Hexagonal Y3Co13B2 from first principles

The starting structure is Materials Project mp-1106148.

Method
VASP relaxed the atoms and the lattice in PBE, with PBE PAW potentials (B, Co, Y_sv), a 520 eV cutoff, Gaussian smearing of 0.1 eV and 6×6×3 k-points along the computed cell's own vectors. The spins are collinear and spin–orbit coupling is left out, so no moment has an orbital part. An atom's moment is the part within a sphere round it, so the atoms' moments needn't add up to the cell's. In a test, such moments on V to Ni lay typically 0.2 to 0.4 μB from measured ordered moments.

Computing times, on virtual CPUs of a shared server
Method | k-points | Work | Runs | Total CPU time
PBE (VASP) | 6×6×3 | 1 cell of 18 atoms, relaxed | 4 | 4.2 h
A total includes any relaxation, mostly from another method's geometry, and further runs for band edges, spin states, other properties or references, whose cells and meshes can differ.

The PBE formation energy is against the pure elements, each relaxed by the same method, and has no fitted corrections. In a test on known compounds, such values lay typically 0.05 eV per atom from measured enthalpies, and over 0.18 in one case of ten. It doesn't show whether the crystal is stable against other compounds.

Structure
The crystal is hexagonal, P6/mmm (No. 191), with a = 4.976 Å, c = 10.755 Å. These and the sites are of the conventional cell, and the computed one has 18 atoms.

Element | Site | Position | Spin moment in PBE (μB)
B | 2c | 1/3, 2/3, 0 | −0.04
Co | 6i | 0, 1/2, 0.1355 | 0.77
Co | 4h | 1/3, 2/3, 0.3185 | 1.55
Co | 3g | 0, 1/2, 1/2 | 1.54
Y | 2e | 0, 0, 0.3218 | −0.25
Y | 1a | 0, 0, 0 | −0.19

Results
Net spin moment of the 18-atom cell: PBE gives 14.19 μB
Formation energy: PBE gives −0.234 eV/atom
Volume: PBE gives 12.81 Å³ per atom

In PBE the state given has parallel spins, and no gap or one of under 0.1 eV. Its spins started with sizes of 2.5 μB on Co. The crystal was first relaxed from a start with parallel spins, and two other patterns of signs were then tried at that geometry. Both ended with much the same moments as the first. An order that wasn't tried may lie lower. The relaxation kept the symmetry of the atoms and their starting spins. Any distortions of under 0.02 Å were then averaged out.

Experiment
The measured lattice constant a is 5.0063 Å at 295 K (Plugaru et al., 2014), while PBE gives 4.976 Å. The measured lattice constant c is 10.853 Å at 295 K (Plugaru et al., 2014), while PBE gives 10.755 Å.